Relaxed structures: CuInTe2

Films of CuInTe2 with (110) faces were cut to different thicknesses. Each has the bulk's composition, and bare surfaces. The in-plane lattice was held at the bulk's, and all atoms relaxed.

The (110) surface of CuInTe2 (I-42d), 6.5 Å film, relaxed in PBEsol (Quantum ESPRESSO):
12
Lattice="7.5905 0.0001 0 -2.545 7.1511 0 0 0 17.6785" pbc="T T F"
Te 6.323 0.958 6.505
Te 1.105 4.29 6.454
Cu -1.056 3.362 7.317
In 1.495 6.796 7.452
Te 4.644 4.394 8.633
In 7.573 0.013 8.839
Cu 1.955 3.976 8.839
Te 2.463 1.303 9.045
In -0.856 3.464 10.226
Cu 1.524 7.019 10.362
Te 6.263 0.873 11.174
Te 1.374 4.672 11.224
